Tetragonal SrPbHf2O6 from first principles

This crystal was built from SrPbTi2O6 (I4mm; itself made from PbTiO3 by substitution) by replacing Ti by Hf.

How was it computed?
VASP relaxed the cell in PBE, with PBE PAW potentials (O, Sr_sv, Hf_pv, Pb_d), a 520 eV cutoff, Gaussian smearing of 0.02 eV. That geometry also served for r2SCAN (VASP). A copy was also relaxed with the machine-learned potential MACE-MPA-0.

Computing times, on virtual CPUs of a shared server
Method | k-points | One run
PBE (VASP) | 7×7×7 | 4.5 min on 1 CPU
r2SCAN (VASP) | 7×7×7 | 6.9 min on 2 CPUs
MACE-MPA-0 | n/a | under 1 s on 1 CPU
One run is the wall time to compute the 10-atom cell from scratch, at fixed geometry with those k-points, plus any analysis of its bands, orbitals and charges, which differs between methods.

A machine-learned potential finds that this structure, once disturbed, distorts and gains at least 20 meV per atom. Spin-orbit coupling is left out of the properties listed below, though the crystal holds Pb.

What does the calculation predict?
Property | Method and value
Band gap (eV) | PBE gives 3.38, r2SCAN gives 3.83
Formation energy (eV/atom) | PBE gives −2.978, MACE-MPA-0 gives −3.128
Volume per atom (Å³) | PBE gives 14.37, MACE-MPA-0 gives 14.44
Harmonic-mean electron mass (m_e) | PBE gives 0.424

In PBE the gap is indirect; the valence edge is mainly O p; the conduction edge is mainly Pb p.

What is known of its stability?
At 0 K, MACE-MPA-0 finds it unstable, with imaginary vibration at the zone centre (down to 111i cm⁻¹).

Where are the atoms?
The crystal is tetragonal (I4mm). Its primitive cell in extended XYZ format, in Å:
10
Lattice="-2.9291 2.9291 4.1879 2.9291 -2.9291 4.1879 2.9291 2.9291 -4.1879" pbc="T T T"
O 1.444 -1.444 6.303
O 1.485 1.485 2.115
O 2.929 0 0.123
O -1.444 1.444 6.303
O 1.444 1.444 6.303
O 0 2.929 0.123
Hf 0 2.929 2.296
Hf 2.929 0 2.296
Sr 0 0 0.357
Pb 0 0 4.69

Hf has 6 O at 2.02 to 2.17 Å; Pb has 4 O at 2.60 Å.